Relaxed structures from a DFT study of Cr on Li's site in LiNbO3 (R3c)

They can include metastable forms and reference structures, such as a clean host or a free molecule. Learned potentials proposed many of the starting structures, and made any amorphous part.

A periodic cell (CrLi15Nb16O48, charge +3, atomic moments summing to 1.8 μB), relaxed in r2SCAN:
80
Lattice="-5.1376 -8.8986 0 -10.2753 0 0 -5.1376 -2.9662 -9.2559" pbc="T T T"
Li -7.751 -7.399 -9.246
Cr -5.175 -2.922 -9.102
Nb -17.854 -10.373 -8.608
Nb -12.934 -10.303 -8.571
Nb -15.437 -6.019 -8.577
Nb -10.278 -5.929 -8.539
O -9.436 -10.685 -7.812
O -14.778 -4.302 -7.786
O -6.648 -2.842 -7.776
O -14.524 -10.548 -7.651
O -17.322 -8.873 -7.654
O -12.156 -8.843 -7.681
O -9.278 -7.296 -7.678
O -11.963 -6.125 -7.681
O -6.819 -6.121 -7.685
O -9.597 -4.378 -7.681
O -11.847 -2.857 -7.676
O -14.436 -7.276 -7.649
Li -10.269 -8.908 -7.001
Li -12.85 -4.454 -7.016
Li -7.714 -4.456 -7.002
Li -15.426 -8.89 -6.84
Nb -12.834 -7.394 -6.217
Nb -7.735 -7.415 -6.221
Nb -10.261 -2.984 -6.218
Nb -5.14 -2.979 -6.136
O -16.081 -10.339 -5.367
O -10.986 -10.333 -5.355
O -13.842 -8.764 -5.375
O -8.731 -8.794 -5.372
O -16.324 -7.619 -5.374
O -13.523 -5.852 -5.357
O -8.582 -3.167 -5.361
O -11.167 -7.591 -5.333
O -8.391 -5.875 -5.34
O -6.105 -4.371 -5.334
O -11.265 -4.346 -5.335
O -13.722 -3.112 -5.345
Li -12.889 -10.382 -4.651
Li -17.953 -10.331 -4.665
Li -15.391 -5.994 -4.677
Li -10.263 -5.942 -4.67
Nb -15.406 -8.898 -3.929
Nb -10.302 -8.877 -3.929
Nb -7.698 -4.481 -3.918
Nb -12.781 -4.425 -3.939
O -6.818 -9.09 -3.067
O -14.733 -7.341 -3.074
O -9.271 -1.369 -3.07
O -11.954 -9.077 -3.02
O -9.611 -7.356 -3.029
O -11.854 -5.801 -3.019
O -6.735 -5.834 -2.987
O -9.383 -4.65 -3.029
O -4.23 -4.609 -3.031
O -12.131 -2.913 -2.999
O -7.034 -2.927 -3.03
O -4.144 -1.344 -3.015
Li -12.864 -7.419 -2.385
Li -7.724 -7.449 -2.397
Li -10.233 -2.952 -2.369
Li -5.148 -2.935 -2.316
Nb -10.268 -5.915 -1.657
Nb -5.049 -5.841 -1.703
Nb -2.63 -1.454 -1.657
Nb -7.715 -1.527 -1.64
O -11.277 -7.317 -0.75
O -13.685 -8.881 -0.714
O -8.367 -8.808 -0.748
O -5.953 -7.452 -0.674
O -13.734 -6.125 -0.731
O -8.579 -6.116 -0.74
O -10.966 -4.364 -0.743
O -5.806 -4.419 -0.721
O -8.725 -2.853 -0.748
O -3.548 -2.814 -0.725
O -6.062 -1.674 -0.726
O -11.113 -1.453 -0.67
Li -7.667 -4.411 -0.011
Li -5.123 -0.059 -0.016

A periodic cell (CrLi15Nb16O48, charge +1, atomic moments summing to 1.8 μB), relaxed in r2SCAN:
80
Lattice="-5.1376 -8.8986 0 -10.2753 0 0 -5.1376 -2.9662 -9.2559" pbc="T T T"
Cr -5.136 -2.967 -8.975
Nb -17.891 -10.348 -8.582
Nb -12.899 -10.32 -8.582
Nb -15.426 -6.004 -8.583
Nb -10.272 -5.929 -8.547
O -14.519 -10.559 -7.671
O -9.407 -10.553 -7.743
O -17.284 -8.838 -7.661
O -12.158 -8.844 -7.668
O -14.421 -7.302 -7.672
O -9.275 -7.294 -7.677
O -11.957 -6.119 -7.682
O -6.812 -6.111 -7.682
O -14.708 -4.375 -7.718
O -9.591 -4.383 -7.675
O -6.704 -2.878 -7.734
O -11.853 -2.839 -7.664
Li -15.403 -8.9 -6.879
Li -10.272 -8.887 -6.945
Li -12.823 -4.451 -6.938
Li -7.716 -4.459 -6.943
Nb -12.838 -7.399 -6.229
Nb -7.717 -7.408 -6.227
Nb -10.268 -2.975 -6.225
Nb -5.132 -2.961 -6.191
O -16.083 -10.321 -5.367
O -13.843 -8.766 -5.368
O -8.711 -8.781 -5.366
O -16.314 -7.594 -5.355
O -11.168 -7.59 -5.35
O -13.524 -5.86 -5.363
O -8.392 -5.869 -5.36
O -11.265 -4.333 -5.356
O -10.989 -10.307 -5.338
O -6.131 -4.359 -5.331
O -8.593 -3.15 -5.349
O -13.708 -3.123 -5.329
Li -12.875 -10.375 -4.627
Li -17.96 -10.345 -4.637
Li -15.388 -5.955 -4.628
Li -10.271 -5.926 -4.644
Nb -15.409 -8.892 -3.925
Nb -10.295 -8.912 -3.938
Nb -7.668 -4.459 -3.927
Nb -12.84 -4.413 -3.93
O -6.819 -9.088 -3.068
O -14.726 -7.348 -3.058
O -9.376 -4.653 -3.054
O -9.275 -1.362 -3.059
O -11.966 -9.075 -3.014
O -9.61 -7.365 -3.043
O -11.852 -5.794 -3.044
O -6.731 -5.834 -2.998
O -4.236 -4.64 -3.029
O -12.132 -2.91 -3.003
O -7.03 -2.92 -3.017
O -4.146 -1.353 -3.027
Li -7.737 -7.459 -2.38
Li -12.851 -7.365 -2.379
Li -10.219 -2.978 -2.38
Li -5.135 -2.966 -2.303
Nb -10.272 -5.923 -1.67
Nb -5.121 -5.921 -1.618
Nb -7.71 -1.491 -1.621
Nb -2.586 -1.468 -1.624
O -8.392 -8.819 -0.763
O -11.294 -7.304 -0.763
O -8.728 -2.858 -0.771
O -13.654 -8.89 -0.665
O -6.026 -7.387 -0.677
O -13.727 -6.114 -0.749
O -8.594 -6.117 -0.742
O -10.965 -4.386 -0.749
O -5.818 -4.402 -0.723
O -3.557 -2.836 -0.728
O -6.052 -1.654 -0.716
O -11.146 -1.522 -0.68
Li -7.695 -4.419 -0.007
Li -2.595 -4.441 -0.004
Li -5.122 -0.016 -0.003

A periodic cell (CrLi15Nb16O48, charge +1, atomic moments summing to 3.6 μB), relaxed in r2SCAN:
80
Lattice="-5.1376 -8.8986 0 -10.2753 0 0 -5.1376 -2.9662 -9.2559" pbc="T T T"
Li -7.742 -7.416 -9.245
Cr -5.129 -2.97 -9.055
Nb -17.871 -10.385 -8.608
Nb -12.9 -10.306 -8.573
Nb -15.427 -6.051 -8.626
Nb -10.272 -5.923 -8.542
O -9.43 -10.614 -7.759
O -6.667 -2.842 -7.757
O -14.51 -10.556 -7.661
O -12.152 -8.838 -7.664
O -14.416 -7.297 -7.657
O -9.283 -7.296 -7.683
O -11.955 -6.119 -7.678
O -6.824 -6.102 -7.653
O -9.584 -4.385 -7.67
O -14.783 -4.318 -7.736
O -11.839 -2.867 -7.666
O -17.33 -8.875 -7.628
Li -10.255 -8.903 -6.971
Li -12.859 -4.458 -6.984
Li -7.697 -4.444 -6.969
Li -15.417 -8.901 -6.868
Nb -7.695 -7.388 -6.262
Nb -12.841 -7.395 -6.22
Nb -10.273 -2.983 -6.219
Nb -5.114 -2.972 -6.168
O -16.085 -10.331 -5.366
O -10.991 -10.331 -5.351
O -13.84 -8.767 -5.366
O -16.308 -7.604 -5.36
O -13.529 -5.845 -5.366
O -8.582 -3.152 -5.369
O -8.729 -8.746 -5.342
O -11.177 -7.583 -5.338
O -8.409 -5.869 -5.333
O -11.26 -4.341 -5.337
O -6.107 -4.338 -5.33
O -13.71 -3.11 -5.334
Li -12.881 -10.38 -4.634
Li -7.683 -10.321 -4.64
Li -15.39 -5.965 -4.629
Li -10.273 -5.938 -4.646
Nb -10.268 -8.909 -3.954
Nb -15.41 -8.89 -3.924
Nb -7.701 -4.49 -3.95
Nb -12.819 -4.431 -3.91
O -6.822 -9.088 -3.065
O -14.725 -7.345 -3.058
O -9.279 -1.36 -3.065
O -11.957 -9.058 -3.017
O -9.614 -7.38 -2.999
O -11.851 -5.811 -3.037
O -6.718 -5.828 -3.016
O -9.392 -4.627 -3.024
O -4.23 -4.631 -3.03
O -12.133 -2.914 -3.008
O -7.059 -2.931 -3
O -4.144 -1.372 -3.036
Li -12.849 -7.395 -2.352
Li -7.713 -7.449 -2.365
Li -5.144 -2.973 -2.299
Li -10.229 -2.946 -2.349
Nb -10.237 -5.92 -1.691
Nb -7.665 -1.503 -1.67
Nb -5.116 -5.911 -1.625
Nb -2.604 -1.467 -1.626
O -13.651 -8.873 -0.69
O -8.394 -8.822 -0.748
O -6.042 -7.376 -0.705
O -11.292 -7.288 -0.713
O -13.738 -6.116 -0.735
O -8.568 -6.103 -0.733
O -10.991 -4.389 -0.713
O -5.816 -4.401 -0.727
O -8.731 -2.8 -0.711
O -3.552 -2.836 -0.726
O -6.027 -1.664 -0.72
O -11.16 -1.536 -0.7
Li -7.686 -4.393 -0.008
Li -5.123 -0.021 -0.005

A periodic cell (CrLi15Nb16O48, charge +5), relaxed in r2SCAN:
80
Lattice="-5.1376 -8.8986 0 -10.2753 0 0 -5.1376 -2.9662 -9.2559" pbc="T T T"
Li -12.785 -7.399 -9.24
Li -7.756 -7.371 -9.245
Li -10.29 -3.029 -9.248
Cr -5.126 -2.963 -9.173
Nb -17.859 -10.32 -8.536
Nb -12.945 -10.313 -8.523
Nb -15.424 -6.06 -8.527
Nb -10.276 -5.932 -8.498
O -9.429 -10.69 -7.791
O -14.806 -4.283 -7.782
O -6.587 -2.831 -7.771
O -12.16 -8.85 -7.656
O -9.264 -7.299 -7.654
O -11.971 -6.132 -7.661
O -6.814 -6.098 -7.663
O -9.602 -4.375 -7.653
O -11.856 -2.841 -7.662
O -14.526 -10.54 -7.61
O -17.275 -8.844 -7.612
O -14.441 -7.308 -7.607
Li -10.287 -8.896 -6.986
Li -7.71 -4.455 -7.001
Li -12.837 -4.442 -6.997
Li -15.41 -8.9 -6.781
Nb -12.85 -7.382 -6.199
Nb -7.729 -7.437 -6.202
Nb -10.25 -2.976 -6.199
Nb -5.137 -2.967 -6.108
O -16.068 -10.338 -5.332
O -10.993 -10.319 -5.33
O -8.731 -8.779 -5.331
O -13.845 -8.748 -5.337
O -16.332 -7.617 -5.331
O -11.163 -7.581 -5.312
O -8.404 -5.872 -5.316
O -13.516 -5.845 -5.325
O -6.099 -4.367 -5.313
O -11.257 -4.349 -5.315
O -8.579 -3.173 -5.331
O -13.713 -3.109 -5.327
Li -12.91 -10.381 -4.7
Li -17.948 -10.32 -4.69
Li -15.375 -5.994 -4.69
Li -10.276 -5.937 -4.647
Nb -15.408 -8.898 -3.896
Nb -10.369 -8.829 -3.939
Nb -7.722 -4.57 -3.944
Nb -12.731 -4.397 -3.94
O -11.982 -9.053 -2.962
O -6.821 -9.085 -3.029
O -9.629 -7.36 -2.998
O -14.73 -7.344 -3.024
O -11.838 -5.773 -2.992
O -6.723 -5.846 -2.955
O -9.359 -4.66 -2.99
O -4.213 -4.578 -3.007
O -6.991 -2.955 -3.019
O -12.12 -2.891 -2.96
O -9.271 -1.372 -3.03
O -4.196 -1.358 -3.008
Li -12.841 -7.363 -2.397
Li -7.75 -7.446 -2.39
Li -10.226 -2.989 -2.388
Li -5.132 -2.964 -2.278
Nb -5.003 -5.775 -1.742
Nb -7.641 -1.68 -1.744
Nb -2.765 -1.44 -1.737
Nb -10.27 -5.931 -1.608
O -8.342 -8.811 -0.713
O -11.312 -7.313 -0.724
O -13.739 -6.16 -0.706
O -8.567 -6.141 -0.714
O -5.798 -4.426 -0.699
O -10.95 -4.345 -0.718
O -8.748 -2.814 -0.712
O -3.555 -2.806 -0.706
O -6.069 -1.677 -0.702
O -13.867 -8.923 -0.634
O -5.883 -7.55 -0.621
O -11.07 -1.32 -0.619

A periodic cell (CrLi15Nb16O48, charge +2, atomic moments summing to 2.7 μB), relaxed in r2SCAN:
80
Lattice="-5.1376 -8.8986 0 -10.2753 0 0 -5.1376 -2.9662 -9.2559" pbc="T T T"
Cr -5.135 -2.964 -9.072
Nb -17.886 -10.358 -8.587
Nb -12.901 -10.311 -8.585
Nb -15.439 -6.019 -8.584
Nb -10.274 -5.932 -8.547
O -9.415 -10.622 -7.768
O -14.758 -4.332 -7.769
O -6.645 -2.851 -7.767
O -14.502 -10.562 -7.663
O -17.301 -8.855 -7.659
O -12.161 -8.837 -7.677
O -14.432 -7.283 -7.659
O -9.275 -7.296 -7.681
O -11.96 -6.121 -7.685
O -6.82 -6.117 -7.686
O -9.596 -4.384 -7.681
O -11.846 -2.846 -7.679
Li -10.267 -8.904 -6.989
Li -12.846 -4.453 -6.994
Li -7.71 -4.444 -6.991
Li -15.411 -8.899 -6.856
Nb -12.831 -7.397 -6.222
Nb -7.727 -7.413 -6.224
Nb -10.268 -2.984 -6.222
Nb -5.136 -2.963 -6.15
O -16.082 -10.329 -5.374
O -10.99 -10.326 -5.354
O -13.842 -8.762 -5.374
O -8.722 -8.788 -5.372
O -16.32 -7.604 -5.368
O -13.526 -5.852 -5.368
O -8.584 -3.16 -5.364
O -11.166 -7.59 -5.342
O -8.393 -5.871 -5.349
O -6.108 -4.356 -5.346
O -11.268 -4.337 -5.348
O -13.724 -3.114 -5.346
Li -10.27 -5.932 -4.661
Li -12.887 -10.376 -4.641
Li -17.955 -10.341 -4.648
Li -15.388 -5.974 -4.649
Nb -15.411 -8.897 -3.929
Nb -10.29 -8.89 -3.922
Nb -7.7 -4.467 -3.923
Nb -12.825 -4.434 -3.922
O -6.823 -9.089 -3.073
O -14.731 -7.349 -3.066
O -9.274 -1.367 -3.068
O -11.957 -9.07 -3.025
O -9.598 -7.356 -3.034
O -11.847 -5.807 -3.032
O -6.73 -5.822 -3.012
O -9.382 -4.643 -3.036
O -4.233 -4.633 -3.036
O -12.144 -2.914 -3.017
O -7.027 -2.919 -3.037
O -4.152 -1.354 -3.034
Li -12.861 -7.401 -2.377
Li -7.713 -7.446 -2.379
Li -10.245 -2.958 -2.373
Li -5.138 -2.96 -2.311
Nb -10.275 -5.928 -1.655
Nb -5.107 -5.911 -1.637
Nb -7.707 -1.518 -1.639
Nb -2.6 -1.465 -1.637
O -8.386 -8.82 -0.755
O -8.72 -2.855 -0.756
O -13.642 -8.885 -0.706
O -6.032 -7.374 -0.703
O -11.276 -7.312 -0.748
O -13.725 -6.122 -0.745
O -8.588 -6.109 -0.739
O -10.969 -4.38 -0.744
O -5.812 -4.407 -0.729
O -3.559 -2.827 -0.734
O -6.053 -1.667 -0.727
O -11.149 -1.539 -0.702
Li -7.678 -4.414 -0.011
Li -2.611 -4.437 -0.004
Li -5.122 -0.042 -0.01

A periodic cell (CrLi15Nb16O48, charge +4, atomic moments summing to 0.9 μB), relaxed in r2SCAN:
80
Lattice="-5.1376 -8.8986 0 -10.2753 0 0 -5.1376 -2.9662 -9.2559" pbc="T T T"
Li -12.798 -7.4 -9.229
Li -7.756 -7.393 -9.234
Cr -10.267 -11.802 -9.121
Nb -17.845 -10.351 -8.572
Nb -15.457 -6.025 -8.557
Nb -12.956 -10.321 -8.523
Nb -10.275 -5.931 -8.507
O -9.426 -10.68 -7.792
O -14.817 -4.279 -7.773
O -6.623 -2.841 -7.759
O -12.162 -8.854 -7.665
O -9.274 -7.3 -7.655
O -11.961 -6.127 -7.654
O -6.83 -6.118 -7.66
O -9.596 -4.374 -7.659
O -11.85 -2.855 -7.661
O -14.542 -10.531 -7.615
O -17.307 -8.862 -7.624
O -14.441 -7.263 -7.621
Li -10.281 -8.901 -6.98
Li -12.86 -4.455 -7.017
Li -7.708 -4.453 -7
Li -15.422 -8.875 -6.803
Nb -12.838 -7.388 -6.197
Nb -7.739 -7.429 -6.199
Nb -10.258 -2.978 -6.199
Nb -5.144 -2.974 -6.107
O -13.852 -8.756 -5.355
O -16.083 -10.346 -5.333
O -10.992 -10.329 -5.321
O -8.737 -8.788 -5.343
O -16.332 -7.622 -5.346
O -11.175 -7.597 -5.308
O -8.395 -5.875 -5.304
O -13.521 -5.847 -5.328
O -11.251 -4.359 -5.316
O -6.102 -4.37 -5.308
O -8.583 -3.166 -5.338
O -13.717 -3.11 -5.335
Li -12.903 -10.375 -4.668
Li -15.386 -6.001 -4.709
Li -7.686 -10.321 -4.645
Li -10.271 -5.963 -4.64
Nb -15.405 -8.9 -3.905
Nb -10.326 -8.874 -3.904
Nb -7.715 -4.523 -3.921
Nb -12.735 -4.408 -3.949
O -11.965 -9.059 -2.966
O -6.813 -9.079 -3.038
O -14.736 -7.334 -3.042
O -9.625 -7.343 -3.011
O -11.849 -5.782 -2.996
O -6.734 -5.836 -2.952
O -9.372 -4.643 -2.992
O -4.221 -4.561 -3.013
O -12.129 -2.902 -2.982
O -7.014 -2.934 -3.013
O -9.267 -1.37 -3.049
O -4.138 -1.323 -2.985
Li -7.75 -7.452 -2.401
Li -12.849 -7.386 -2.4
Li -10.241 -2.953 -2.35
Li -5.119 -2.906 -2.288
Nb -5.004 -5.767 -1.753
Nb -7.683 -1.624 -1.684
Nb -10.262 -5.922 -1.625
Nb -2.628 -1.449 -1.639
O -8.354 -8.801 -0.716
O -11.291 -7.319 -0.734
O -13.74 -6.155 -0.721
O -8.571 -6.134 -0.713
O -10.966 -4.361 -0.721
O -5.801 -4.432 -0.692
O -8.72 -2.85 -0.71
O -3.549 -2.806 -0.706
O -6.066 -1.681 -0.703
O -11.089 -1.435 -0.656
O -13.781 -8.931 -0.633
O -5.898 -7.55 -0.641
Li -5.141 -0.069 -0.015

A periodic cell (CrLi37Nb38O114, charge +3, atomic moments summing to 1.8 μB), relaxed in r2SCAN:
190
Lattice="7.7065 10.3818 4.6279 12.8441 -1.4831 -4.6279 -5.1376 11.8649 -4.6279" pbc="T T T"
Cr 7.669 10.427 -9.131
O 8.549 11.574 -7.858
O 8.342 9.045 -7.84
O 6.194 10.512 -7.83
Li 5.133 8.915 -6.99
Li 10.262 8.895 -6.985
Li 7.713 13.343 -6.979
Nb 10.298 5.939 -6.239
Nb 2.561 10.357 -6.236
Nb 7.702 10.371 -6.203
Nb 10.261 14.841 -6.241
O 12.158 2.982 -5.366
O 9.275 4.58 -5.377
O 6.808 5.745 -5.382
O 11.957 5.745 -5.364
O 4.451 7.474 -5.386
O 9.586 7.489 -5.401
O 1.57 9.017 -5.359
O 6.718 8.996 -5.408
O 11.853 9.016 -5.382
O -0.916 10.224 -5.367
O 4.265 10.199 -5.407
O 9.39 10.213 -5.411
O 1.903 11.923 -5.374
O 7.009 11.922 -5.415
O 12.179 11.919 -5.38
O 4.14 13.48 -5.379
O 9.27 13.45 -5.407
O 11.948 14.636 -5.381
O 6.821 14.65 -5.389
O 9.603 16.377 -5.362
O 11.896 17.941 -5.362
Li 10.28 2.997 -4.66
Li 0.046 11.842 -4.656
Li 12.82 16.296 -4.659
Li 2.562 7.415 -4.63
Li 7.709 7.405 -4.632
Li 12.85 7.412 -4.63
Li 5.13 11.868 -4.642
Li 10.284 11.868 -4.643
Li 7.707 16.315 -4.631
Nb 10.175 0.09 -3.989
Nb -2.433 13.357 -4.019
Nb 15.389 17.698 -3.998
Nb 12.854 4.444 -3.923
Nb 7.731 4.45 -3.945
Nb -0.009 8.892 -3.924
Nb 5.121 8.895 -3.937
Nb 10.287 8.884 -3.937
Nb 2.569 13.333 -3.938
Nb 7.712 13.36 -3.94
Nb 12.836 13.36 -3.944
Nb 10.271 17.808 -3.924
O 5.816 1.536 -3.06
O 10.98 1.536 -3.087
O 3.552 3.086 -3.068
O 8.705 3.076 -3.076
O 13.853 3.071 -3.07
O 6.024 4.261 -3.057
O 11.167 4.263 -3.072
O 3.251 5.987 -3.06
O 8.39 5.984 -3.065
O 13.532 5.977 -3.051
O 6.133 7.542 -3.076
O 11.278 7.532 -3.06
O -1.698 8.713 -3.067
O 3.455 8.714 -3.058
O 8.601 8.716 -3.079
O 13.745 8.714 -3.059
O 0.681 10.442 -3.069
O 5.82 10.439 -3.081
O 10.956 10.438 -3.08
O 16.101 10.434 -3.073
O -1.582 11.967 -3.076
O 3.56 11.986 -3.064
O 8.704 11.987 -3.082
O 13.854 11.984 -3.054
O 0.886 13.168 -3.076
O 6.034 13.162 -3.079
O 11.175 13.172 -3.068
O 16.318 13.165 -3.058
O 8.388 14.894 -3.062
O 13.535 14.897 -3.078
O 0.992 16.446 -3.056
O 6.135 16.44 -3.056
O 11.278 16.44 -3.073
O 3.467 17.621 -3.071
O 13.737 17.638 -3.076
O 10.963 19.366 -3.075
O 8.607 -0.15 -3.04
O 0.986 7.543 -3.05
O -1.898 14.848 -3.047
O 3.247 14.9 -3.048
O 16.382 16.455 -3.044
O 8.609 17.628 -3.048
Li 7.688 1.498 -2.292
Li 10.28 5.935 -2.327
Li 15.403 5.922 -2.326
Li 0 5.969 -2.331
Li 5.149 5.954 -2.32
Li 2.573 10.375 -2.333
Li 7.709 10.382 -2.341
Li 12.83 10.375 -2.327
Li 0.018 14.836 -2.304
Li 5.152 14.818 -2.326
Li 10.27 14.833 -2.347
Li 15.413 14.813 -2.306
Li 7.711 19.277 -2.326
Nb 5.166 3.014 -1.659
Nb 0.089 3.064 -1.726
Nb 17.919 7.433 -1.683
Nb 15.374 11.858 -1.656
Nb 5.152 20.721 -1.664
Nb 10.283 2.968 -1.625
Nb 2.569 7.407 -1.611
Nb 7.707 7.423 -1.629
Nb 12.852 7.414 -1.614
Nb 0 11.857 -1.627
Nb 5.148 11.862 -1.631
Nb 10.276 11.857 -1.634
Nb 2.598 16.288 -1.649
Nb 7.701 16.317 -1.612
Nb 12.854 16.334 -1.64
O 4.114 1.566 -0.787
O 1.678 2.789 -0.752
O 1.56 6.042 -0.757
O 6.7 6.064 -0.75
O 9.382 7.231 -0.754
O 14.54 7.222 -0.758
O 7.022 8.962 -0.763
O 17.312 8.971 -0.764
O 4.148 10.504 -0.752
O 9.284 10.498 -0.765
O 6.824 11.685 -0.769
O 11.956 11.668 -0.756
O 17.148 11.665 -0.792
O 9.601 13.405 -0.756
O 1.881 17.922 -0.785
O 4.144 19.4 -0.761
O 6.798 2.787 -0.747
O 4.448 4.491 -0.731
O 9.595 4.507 -0.746
O 11.858 6.054 -0.74
O 4.241 7.238 -0.729
O 1.89 8.949 -0.736
O 12.169 8.95 -0.736
O 14.445 10.498 -0.736
O 1.684 11.684 -0.745
O 4.477 13.411 -0.748
O 14.747 13.389 -0.748
O 11.859 14.948 -0.749
O 1.588 14.975 -0.746
O 6.722 14.953 -0.727
O 9.382 16.138 -0.745
O 4.24 16.151 -0.73
O 7.028 17.87 -0.75
Li 7.719 13.327 -0.071
Li 2.564 4.477 0.005
Li 7.7 4.462 -0.019
Li 5.151 8.914 -0.048
Li 10.265 8.898 -0.038
Li 15.394 8.87 -0.009
Li 12.856 13.322 -0.031
Li 2.588 13.358 -0.027
Li 5.168 17.793 -0.009
Nb 10.342 14.841 0.639
Nb 5.149 5.944 0.704
Nb 10.276 5.916 0.674
Nb 2.55 10.403 0.664
Nb 7.712 10.381 0.676
Nb 12.838 10.38 0.698
Nb 5.147 14.816 0.704
O 8.698 9.012 1.539
O 6.032 10.218 1.546
O 8.403 11.929 1.535
O 3.466 5.739 1.573
O 5.848 7.482 1.6
O 10.951 7.479 1.575
O 3.576 9.028 1.585
O 13.848 9.025 1.575
O 11.16 10.212 1.585
O 6.124 13.442 1.607
O 8.605 14.66 1.566
O 5.81 16.374 1.576
Li 7.743 7.405 2.227
Li 5.107 11.852 2.212
Li 10.276 11.868 2.221
O 6.883 8.939 3.911
O 9.429 10.406 3.873
O 6.896 11.824 3.909

A periodic cell (CrLi37Nb38O114, charge +1, atomic moments summing to 1.8 μB), relaxed in r2SCAN:
190
Lattice="7.7065 10.3818 4.6279 12.8441 -1.4831 -4.6279 -5.1376 11.8649 -4.6279" pbc="T T T"
Cr 7.708 10.383 -9.023
O 8.392 8.993 -7.779
O 6.155 10.48 -7.772
O 8.569 11.67 -7.771
Li 5.138 8.899 -6.949
Li 10.274 8.897 -6.949
Li 7.712 13.345 -6.947
Nb 10.291 5.934 -6.226
Nb 2.567 10.37 -6.227
Nb 7.706 10.38 -6.203
Nb 10.27 14.84 -6.227
O 12.151 3.004 -5.351
O 9.279 4.574 -5.356
O 6.809 5.747 -5.353
O 11.956 5.75 -5.352
O 4.444 7.476 -5.362
O 9.585 7.478 -5.375
O 1.573 9.021 -5.352
O 6.708 8.996 -5.379
O 11.856 9.01 -5.363
O 4.256 10.209 -5.375
O 9.404 10.208 -5.377
O 1.892 11.925 -5.358
O 7.008 11.94 -5.382
O 12.172 11.922 -5.357
O 4.141 13.476 -5.358
O 9.284 13.46 -5.375
O 6.821 14.662 -5.363
O 11.952 14.65 -5.356
O 9.594 16.378 -5.354
O 11.874 17.924 -5.353
O -0.903 10.221 -5.348
Li 10.273 2.987 -4.625
Li 2.567 7.418 -4.613
Li 7.705 7.409 -4.625
Li 12.845 7.414 -4.613
Li 0.02 11.856 -4.625
Li 5.134 11.874 -4.628
Li 10.284 11.866 -4.628
Li 7.707 16.316 -4.613
Li 12.829 16.306 -4.622
Nb 10.215 0.065 -3.964
Nb -2.481 13.37 -3.968
Nb 15.392 17.704 -3.965
Nb 12.853 4.444 -3.913
Nb 7.716 4.453 -3.922
Nb -0.007 8.895 -3.915
Nb 5.135 8.898 -3.923
Nb 10.277 8.898 -3.924
Nb 2.567 13.339 -3.923
Nb 7.706 13.35 -3.925
Nb 12.836 13.355 -3.923
Nb 10.271 17.805 -3.914
O 3.562 3.089 -3.056
O 13.851 3.074 -3.053
O -1.694 8.714 -3.051
O 8.596 8.72 -3.056
O 5.823 10.442 -3.056
O 16.097 10.438 -3.054
O 8.701 11.984 -3.057
O 0.89 13.171 -3.051
O 11.268 16.44 -3.051
O 3.462 17.622 -3.054
O 10.962 19.355 -3.052
O 8.6 -0.158 -3.037
O 5.821 1.538 -3.044
O 10.965 1.538 -3.044
O 8.702 3.085 -3.05
O 6.026 4.265 -3.037
O 11.17 4.271 -3.048
O 3.252 5.991 -3.043
O 8.391 5.99 -3.046
O 13.531 5.984 -3.039
O 0.986 7.538 -3.038
O 6.127 7.536 -3.048
O 11.274 7.536 -3.048
O 3.458 8.717 -3.048
O 13.738 8.721 -3.042
O 0.685 10.439 -3.048
O 10.962 10.437 -3.047
O -1.577 11.982 -3.047
O 3.561 11.987 -3.048
O 13.845 11.985 -3.038
O 6.031 13.174 -3.05
O 11.168 13.17 -3.049
O 16.306 13.17 -3.045
O -1.871 14.878 -3.037
O 3.249 14.897 -3.039
O 8.388 14.895 -3.049
O 13.533 14.891 -3.05
O 0.991 16.438 -3.046
O 6.131 16.439 -3.04
O 16.389 16.423 -3.035
O 8.602 17.627 -3.04
O 13.736 17.621 -3.043
Li 7.699 1.493 -2.289
Li 0.003 5.935 -2.306
Li 5.139 5.941 -2.304
Li 10.279 5.937 -2.311
Li 15.411 5.933 -2.306
Li 2.572 10.378 -2.312
Li 7.707 10.383 -2.315
Li 12.838 10.38 -2.304
Li 0.015 14.834 -2.289
Li 5.144 14.828 -2.305
Li 10.272 14.833 -2.312
Li 15.409 14.816 -2.286
Li 7.708 19.279 -2.303
Nb 0.027 2.988 -1.628
Nb 5.146 2.992 -1.628
Nb 10.282 2.966 -1.608
Nb 2.571 7.415 -1.606
Nb 7.704 7.42 -1.609
Nb 12.843 7.418 -1.606
Nb 17.953 7.427 -1.628
Nb -0.003 11.858 -1.608
Nb 5.143 11.866 -1.61
Nb 10.274 11.861 -1.61
Nb 15.388 11.86 -1.627
Nb 2.587 16.295 -1.627
Nb 7.704 16.311 -1.605
Nb 12.843 16.323 -1.608
Nb 5.146 20.733 -1.629
O 4.118 1.581 -0.764
O 1.696 2.795 -0.76
O 17.285 8.967 -0.758
O 17.122 11.676 -0.762
O 1.877 17.893 -0.764
O 4.146 19.388 -0.752
O 1.749 0.017 -0.716
O 6.801 2.787 -0.728
O 4.45 4.502 -0.725
O 9.594 4.509 -0.728
O 1.568 6.051 -0.736
O 6.708 6.057 -0.731
O 11.853 6.055 -0.728
O 4.244 7.238 -0.722
O 9.382 7.239 -0.735
O 14.526 7.232 -0.737
O 1.886 8.956 -0.729
O 7.02 8.962 -0.743
O 12.161 8.956 -0.722
O 19.656 10.413 -0.713
O 4.145 10.505 -0.736
O 9.28 10.499 -0.743
O 14.427 10.502 -0.725
O 1.679 11.687 -0.732
O 6.818 11.689 -0.743
O 11.952 11.681 -0.731
O 4.46 13.411 -0.732
O 9.593 13.406 -0.737
O 14.739 13.394 -0.726
O 1.582 14.965 -0.73
O 6.713 14.953 -0.722
O 11.85 14.95 -0.735
O 4.241 16.145 -0.724
O 9.383 16.138 -0.73
O 7.029 17.863 -0.735
O 1.704 20.716 -0.711
Li 2.566 4.468 0.008
Li 7.703 4.456 0.002
Li 5.142 8.909 -0.004
Li 10.265 8.901 -0.004
Li 15.4 8.888 0.009
Li 2.575 13.349 0.001
Li 7.712 13.341 -0.003
Li 12.84 13.344 0.001
Li 5.159 17.792 0.01
Nb 5.144 5.942 0.714
Nb 10.273 5.924 0.693
Nb 2.56 10.387 0.694
Nb 7.707 10.383 0.703
Nb 12.835 10.383 0.715
Nb 5.141 14.82 0.716
Nb 10.285 14.837 0.692
O 3.465 5.752 1.587
O 5.833 7.479 1.6
O 10.953 7.477 1.59
O 3.569 9.024 1.586
O 8.696 9.014 1.563
O 13.837 9.024 1.587
O 6.026 10.209 1.565
O 11.159 10.214 1.6
O 8.396 11.924 1.564
O 6.128 13.457 1.599
O 8.599 14.646 1.586
O 5.818 16.37 1.588
Li 7.735 7.412 2.269
Li 5.121 11.847 2.266
Li 10.27 11.892 2.262
